Relaxed structures: TiNb2Sn

In TiNb2Sn, every Sn atom was replaced by Al, Cd, In or Pb. Each began in the structure of TiNb2Sn, and the atoms and the lattice relaxed within its symmetry.

TiNb2Sn (P42/mmc), relaxed in PBEsol (our DFT code):
{"group": "P4_2/mmc", "cell": {"a": 5.205, "c": 5.293}, "sites": [["Nb", "4k", 0.2442, 0.5, 0.5], ["Sn", "2c", 0, 0.5, 0], ["Ti", "2e", 0, 0, 0.25]]}

TiNb2Sn (P42/mmc), relaxed in vdW-DF3-opt1 (Quantum ESPRESSO):
{"group": "P4_2/mmc", "cell": {"a": 5.216, "c": 5.316}, "sites": [["Nb", "4k", 0.2431, 0.5, 0.5], ["Sn", "2c", 0, 0.5, 0], ["Ti", "2e", 0, 0, 0.25]]}

TiNb2Sn (P42/mmc), relaxed in HSE06 (our DFT code):
{"group": "P4_2/mmc", "cell": {"a": 5.211, "c": 5.363}, "sites": [["Nb", "4k", 0.2404, 0.5, 0.5], ["Sn", "2c", 0, 0.5, 0], ["Ti", "2e", 0, 0, 0.25]]}

TiNb2Sn (P42/mmc), relaxed in HISS (our DFT code):
{"group": "P4_2/mmc", "cell": {"a": 5.212, "c": 5.335}, "sites": [["Nb", "4k", 0.2419, 0.5, 0.5], ["Sn", "2c", 0, 0.5, 0], ["Ti", "2e", 0, 0, 0.25]]}

TiNb2Al (P42/mmc), relaxed in PBEsol (our DFT code):
{"group": "P4_2/mmc", "cell": {"a": 5.082, "c": 5.187}, "sites": [["Al", "2c", 0, 0.5, 0], ["Nb", "4k", 0.2437, 0.5, 0.5], ["Ti", "2e", 0, 0, 0.25]]}

TiNb2Al (P42/mmc), relaxed in HSE06 (our DFT code):
{"group": "P4_2/mmc", "cell": {"a": 5.072, "c": 5.272}, "sites": [["Al", "2c", 0, 0.5, 0], ["Nb", "4k", 0.2401, 0.5, 0.5], ["Ti", "2e", 0, 0, 0.25]]}

TiNb2Al (P42/mmc), relaxed in HISS (our DFT code):
{"group": "P4_2/mmc", "cell": {"a": 5.063, "c": 5.273}, "sites": [["Al", "2c", 0, 0.5, 0], ["Nb", "4k", 0.2399, 0.5, 0.5], ["Ti", "2e", 0, 0, 0.25]]}

TiNb2Cd (P42/mmc), relaxed in PBEsol (our DFT code):
{"group": "P4_2/mmc", "cell": {"a": 5.182, "c": 5.259}, "sites": [["Cd", "2c", 0, 0.5, 0], ["Nb", "4k", 0.246, 0.5, 0.5], ["Ti", "2e", 0, 0, 0.25]]}

TiNb2Cd (P42/mmc), relaxed in HSE06 (our DFT code):
{"group": "P4_2/mmc", "cell": {"a": 5.19, "c": 5.341}, "sites": [["Cd", "2c", 0, 0.5, 0], ["Nb", "4k", 0.2446, 0.5, 0.5], ["Ti", "2e", 0, 0, 0.25]]}

TiNb2Cd (P42/mmc), relaxed in HISS (our DFT code):
{"group": "P4_2/mmc", "cell": {"a": 5.19, "c": 5.325}, "sites": [["Cd", "2c", 0, 0.5, 0], ["Nb", "4k", 0.246, 0.5, 0.5], ["Ti", "2e", 0, 0, 0.25]]}

TiNb2In (P42/mmc), relaxed in PBEsol (our DFT code):
{"group": "P4_2/mmc", "cell": {"a": 5.202, "c": 5.308}, "sites": [["In", "2c", 0, 0.5, 0], ["Nb", "4k", 0.2452, 0.5, 0.5], ["Ti", "2e", 0, 0, 0.25]]}

TiNb2In (P42/mmc), relaxed in vdW-DF3-opt1 (Quantum ESPRESSO):
{"group": "P4_2/mmc", "cell": {"a": 5.213, "c": 5.323}, "sites": [["In", "2c", 0, 0.5, 0], ["Nb", "4k", 0.2448, 0.5, 0.5], ["Ti", "2e", 0, 0, 0.25]]}

TiNb2In (P42/mmc), relaxed in HSE06 (our DFT code):
{"group": "P4_2/mmc", "cell": {"a": 5.212, "c": 5.372}, "sites": [["In", "2c", 0, 0.5, 0], ["Nb", "4k", 0.2442, 0.5, 0.5], ["Ti", "2e", 0, 0, 0.25]]}

TiNb2In (P42/mmc), relaxed in HISS (our DFT code):
{"group": "P4_2/mmc", "cell": {"a": 5.211, "c": 5.354}, "sites": [["In", "2c", 0, 0.5, 0], ["Nb", "4k", 0.2448, 0.5, 0.5], ["Ti", "2e", 0, 0, 0.25]]}

TiNb2Pb (P42/mmc), spin-polarized, relaxed in PBEsol (our DFT code):
{"group": "P4_2/mmc", "cell": {"a": 5.262, "c": 5.332}, "sites": [["Nb", "4k", 0.2462, 0.5, 0.5], ["Pb", "2c", 0, 0.5, 0], ["Ti", "2e", 0, 0, 0.25]]}

TiNb2Pb (P42/mmc), spin-polarized, relaxed in HSE06 (our DFT code):
{"group": "P4_2/mmc", "cell": {"a": 5.304, "c": 5.346}, "sites": [["Nb", "4k", 0.2512, 0.5, 0.5], ["Pb", "2c", 0, 0.5, 0], ["Ti", "2e", 0, 0, 0.25]]}

TiNb2Pb (P42/mmc), spin-polarized, relaxed in HISS (our DFT code):
{"group": "P4_2/mmc", "cell": {"a": 5.307, "c": 5.329}, "sites": [["Nb", "4k", 0.2519, 0.5, 0.5], ["Pb", "2c", 0, 0.5, 0], ["Ti", "2e", 0, 0, 0.25]]}

TiNb2Al (P42/mmc), held on the lattice of TiNb2Sn, relaxed in r2SCAN (our DFT code):
{"group": "P4_2/mmc", "cell": {"a": 5.244, "c": 5.357}, "sites": [["Al", "2c", 0, 0.5, 0], ["Nb", "4k", 0.2443, 0.5, 0.5], ["Ti", "2e", 0, 0, 0.25]]}

TiNb2Al (P42/mmc), held on the lattice of TiNb2Sn, relaxed in PBEsol (our DFT code):
{"group": "P4_2/mmc", "cell": {"a": 5.205, "c": 5.293}, "sites": [["Al", "2c", 0, 0.5, 0], ["Nb", "4k", 0.2445, 0.5, 0.5], ["Ti", "2e", 0, 0, 0.25]]}

TiNb2Al (P42/mmc), held on the lattice of TiNb2Sn, relaxed in HSE06 (our DFT code):
{"group": "P4_2/mmc", "cell": {"a": 5.211, "c": 5.363}, "sites": [["Al", "2c", 0, 0.5, 0], ["Nb", "4k", 0.2423, 0.5, 0.5], ["Ti", "2e", 0, 0, 0.25]]}

TiNb2Al (P42/mmc), held on the lattice of TiNb2Sn, relaxed in HISS (our DFT code):
{"group": "P4_2/mmc", "cell": {"a": 5.212, "c": 5.334}, "sites": [["Al", "2c", 0, 0.5, 0], ["Nb", "4k", 0.2453, 0.5, 0.5], ["Ti", "2e", 0, 0, 0.25]]}
